Relaxed structures: In4P2AsSb

The amount of Sn in In4P2AsSb was varied, by putting it in place of one In atom (next to 3 P and 1 Sb) in cells of 32 and 8 atoms. In each cell the atoms and the lattice relaxed.

In4P2AsSb (R3m), relaxed in r2SCAN (VASP):
{"group": "R3m", "cell": {"a": 4.323, "c": 42.519}, "sites": [["As", "3a", 0, 0, 0.0035], ["In", "3a", 0, 0, 0.1817], ["In", "3a", 0, 0, 0.4362], ["In", "3a", 0, 0, 0.6909], ["In", "3a", 0, 0, 0.9417], ["P", "3a", 0, 0, 0.4966], ["P", "3a", 0, 0, 0.7512], ["Sb", "3a", 0, 0, 0.2482]]}

Sn substituting for In (next to 3 P and 1 Sb) in In4P2AsSb (R3m), 6.25% Sn, relaxed in PBE (VASP):
{"group": "R3m", "cell": {"a": 8.786, "c": 42.892}, "sites": [["As", "3a", 0, 0, 0.5039], ["As", "9b", 0.1667, 0.3335, 0.837], ["In", "3a", 0, 0, 0.1913], ["In", "3a", 0, 0, 0.442], ["In", "3a", 0, 0, 0.9358], ["In", "9b", 0.0023, 0.5012, 0.6817], ["In", "9b", 0.1669, 0.3338, 0.5243], ["In", "9b", 0.1671, 0.3343, 0.2688], ["In", "9b", 0.1684, 0.3369, 0.7748], ["P", "3a", 0, 0, 0.2518], ["P", "3a", 0, 0, 0.9964], ["P", "9b", 0.0012, 0.5006, 0.9964], ["P", "9b", 0.1668, 0.3337, 0.5847], ["Sb", "3a", 0, 0, 0.7491], ["Sb", "9b", 0.1675, 0.3349, 0.0816], ["Sn", "3a", 0, 0, 0.6817]]}

Sn substituting for In (next to 3 P and 1 Sb) in In4P2AsSb (R3m), 6.25% Sn, relaxed in r2SCAN (VASP):
{"group": "R3m", "cell": {"a": 8.696, "c": 42.406}, "sites": [["As", "3a", 0, 0, 0.9961], ["As", "9b", 0, 0.5, 0.9963], ["In", "3a", 0, 0, 0.058], ["In", "3a", 0, 0, 0.3089], ["In", "3a", 0, 0, 0.5642], ["In", "9b", 0.0004, 0.5002, 0.3091], ["In", "9b", 0.0006, 0.5003, 0.5646], ["In", "9b", 0.0031, 0.5016, 0.0584], ["In", "9b", 0.1676, 0.3353, 0.1516], ["P", "3a", 0, 0, 0.2484], ["P", "3a", 0, 0, 0.5035], ["P", "9b", 0.0003, 0.5001, 0.2486], ["P", "9b", 0.1677, 0.3355, 0.8368], ["Sb", "3a", 0, 0, 0.751], ["Sb", "9b", 0.0014, 0.5007, 0.7517], ["Sn", "3a", 0, 0, 0.8185]]}

Sn substituting for In (next to 3 P and 1 Sb) in In4P2AsSb (R3m), 25% Sn, relaxed in PBE (VASP):
8
Lattice="4.463 0 0 2.2315 -3.8651 0 0 2.5767 -14.1082" pbc="T T T"
In 2.231 -1.288 -11.615
Sb 4.463 0 -10.51
Sn 4.463 0 -7.618
P 4.463 -2.577 -6.964
In 4.463 -2.577 -4.341
P 2.231 -1.288 -3.615
In 2.231 -1.288 -1.016
As 4.463 0 -0.174

Sn substituting for In (next to 3 P and 1 Sb) in In4P2AsSb (R3m), 25% Sn, relaxed in r2SCAN (VASP):
8
Lattice="4.4247 0 0 2.2123 -3.8319 0 0 2.5546 -13.8581" pbc="T T T"
In 2.212 -1.277 -11.395
Sb 4.425 0 -10.315
Sn 4.425 0 -7.462
P 4.425 -2.555 -6.867
In 4.425 -2.555 -4.273
P 2.212 -1.277 -3.564
In 2.212 -1.277 -0.991
As 4.425 0 -0.172
